Computed properties of ScGaAl (P4/nmm)

ScGaAl was built from HfGaAl (P4/nmm) by replacing Hf by Sc.

How was it computed?
Our DFT code relaxed the cell in r2SCAN, with our DFT code's soft PAW datasets, plane waves to 500 eV, Gaussian smearing of 0.1 eV. A copy was also relaxed with PBEsol (our DFT code).

Computing times, on virtual CPUs of a shared AMD EPYC server
Method | k-points | One run
r2SCAN (our DFT code) | 10×10×6 | 44 s on 1 CPU
PBEsol (our DFT code) | 10×10×6 | 27 s on 1 CPU
r2SCAN-L (VASP) | 10×10×6 | not given
LAK (VASP) | 10×10×6 | not given
HSE06 (our DFT code) | 8×8×5 | 55 s on 4 CPUs
One run is the wall time to compute the 6-atom cell from scratch, at fixed geometry with those k-points, plus any analysis of its bands, orbitals and charges, which differs between methods.

The plasma energy is the unscreened one, from the bands' slopes on the Fermi surface, which was sampled on a fine grid of its own, and not on the k-mesh. It is not the plasmon's energy, which is shifted by transitions between bands. Among metals that have been measured, Drude fits to optical data mostly come within 10% of such values for simple and noble metals. They are up to about 40% lower for transition metals and their compounds, and lower still for strongly correlated ones. The mean over directions is a root mean square. The resistivity is only the part that phonons cause in a perfect, ordered crystal, by the Boltzmann equation with harmonic phonons and no thermal expansion. In tests, half of 74 compounds measured 1.1 to 2 times r2SCAN's value, or 1.2 to 2.1 times PBEsol's, in part from their defects. A quarter measured more, carbides often several times as much, and a few about a third less than was computed. The mean over directions is the inverse of the mean conductivity, and is near a polycrystal's value.

What does the calculation predict?
Property | Method and value
Formation energy (eV/atom) | r2SCAN gives −0.546, PBEsol gives −0.516
Volume per atom (Å³) | r2SCAN gives 18.23, PBEsol gives 17.94
Resistivity from phonons at 300 K (mean over directions), in μΩ cm | r2SCAN gives 24.1, PBEsol gives 24.3
Drude plasma energy (mean over directions), in eV | r2SCAN gives 4.23, PBEsol gives 4.11

It has no band gap in r2SCAN, and the states at the Fermi level are mainly Sc d. It has none in HSE06 either.

What is known of its stability?
At 0 K, r2SCAN finds no imaginary vibration in a supercell of 192 atoms.

Where are the atoms?
The crystal is tetragonal (P4/nmm). Its primitive cell in POSCAR format:
ScGaAl
1.0
3.9456 0 0
0 3.9456 0
0 0 7.0275
Al Ga Sc
2 2 2
Direct
0 0 0
0.5 0.5 0
0.5 0 0.7384
0 0.5 0.2616
0.5 0 0.34
0 0.5 0.66